Relaxed structures: NbFeSb

A uniaxial stress strained NbFeSb along [001]. Positive strain is tensile. Indices refer to the conventional cell of the ordered crystal (F-43m). The atoms and the rest of the lattice relaxed, so that the only stress is the imposed one.

NbFeSb (F-43m), +1.5% uniaxial strain along [001], relaxed in PBEsol (ABINIT):
{"group": "I-4m2", "cell": {"a": 4.152, "c": 5.98}, "sites": [["Fe", "2d", 0, 0.5, 0.75], ["Nb", "2a", 0, 0, 0], ["Sb", "2b", 0, 0, 0.5]]}

NbFeSb (F-43m), +3% uniaxial strain along [001], relaxed in PBEsol (ABINIT):
{"group": "I-4m2", "cell": {"a": 4.138, "c": 6.069}, "sites": [["Fe", "2d", 0, 0.5, 0.75], ["Nb", "2a", 0, 0, 0], ["Sb", "2b", 0, 0, 0.5]]}

NbFeSb (F-43m), +4.5% uniaxial strain along [001], relaxed in PBEsol (ABINIT):
{"group": "I-4m2", "cell": {"a": 4.125, "c": 6.157}, "sites": [["Fe", "2d", 0, 0.5, 0.75], ["Nb", "2a", 0, 0, 0], ["Sb", "2b", 0, 0, 0.5]]}

NbFeSb (F-43m), +4.5% uniaxial strain along [001], other dimensions held, relaxed in PBEsol (ABINIT):
{"group": "I-4m2", "cell": {"a": 4.166, "c": 6.157}, "sites": [["Fe", "2d", 0, 0.5, 0.75], ["Nb", "2a", 0, 0, 0], ["Sb", "2b", 0, 0, 0.5]]}
